Trigonal Pb3Cl4Br2 from first principles

Pb3Cl4Br2 was built from Sn3Cl4Br2 (P-3m1) by replacing Sn by Pb.

Structure relaxed by r2SCAN+rVV10 in the program VASP. Also run on that structure: the hybrid HSE06 (PySCF) and GLLB-SC (GPAW). Relaxed separately: rev-vdW-DF2 (VASP).

Computing times, on virtual CPUs of a shared Intel Xeon server
Method | k-points | One run
r2SCAN+rVV10 (VASP) | 7×7×2 | not given
rev-vdW-DF2 (VASP) | 7×7×2 | not given
GLLB-SC (GPAW) | 7×7×2 | 83 s on 2 CPUs
SCAN+rVV10 (VASP) | 7×7×2 | not given
HSEsol (VASP) | 4×4×1 | not given
HSE06 (PySCF) | 4×4×1 | not given
HSE06+BSE (VASP) | 8×8×2 | not given
One run is the wall time to compute the 9-atom cell from scratch, at fixed geometry with those k-points, plus any analysis of its bands, orbitals and charges, which differs between methods. The time of a method with +BSE in its name includes its semilocal bands and screening, but not the run whose gap it borrows.

The cell's proportions changed by 60% as it relaxed. The HSE06 k-mesh misses a band edge, which was reached by a step of 0.52 eV along the r2SCAN+rVV10 bands. Spin-orbit coupling is left out of the properties listed below, though the crystal holds Pb. The formation energy's elemental references include the Br2 molecule.

The crystal is trigonal (P-3m1). Its primitive cell in extended XYZ format, in Å:
9
Lattice="4.979 0 0 -2.4895 4.312 0 0 0 12.4585" pbc="T T T"
Cl 0 0 2.968
Cl 0 0 9.49
Cl 0 2.875 0.983
Cl 2.49 1.437 11.476
Br 0 2.875 7.329
Br 2.49 1.437 5.13
Pb 0 0 0
Pb 0 2.875 3.964
Pb 2.49 1.437 8.494

Band gap (eV): r2SCAN+rVV10 gives 3.35, HSE06 gives 3.85, rev-vdW-DF2 gives 2.88, GLLB-SC gives 5.20
Formation energy (eV/atom): r2SCAN+rVV10 gives −1.349, rev-vdW-DF2 gives −1.241
Volume per atom (Å³): r2SCAN+rVV10 gives 29.72, rev-vdW-DF2 gives 30.02
Harmonic-mean electron mass (m_e): r2SCAN+rVV10 gives 0.440, rev-vdW-DF2 gives 0.432, GLLB-SC gives 0.505

In r2SCAN+rVV10 the gap is indirect; the valence edge is mainly Br p; the conduction edge is mainly Pb p. Excitons were added by the Bethe-Salpeter equation (HSE06+BSE, in VASP), on r2SCAN bands moved rigidly to the gap of HSE06. The equation's k-mesh and limited bands can put its refractive index 5% off, or 10% near the absorption edge. HSE06's gap is often 1 to 3 eV too narrow in a wide-gap crystal, and about 1 eV in a thin film, which puts the excitons too low by as much, and an index up to 15% too high. In HSE06+BSE, the mean refractive index at 589 nm is 2.46.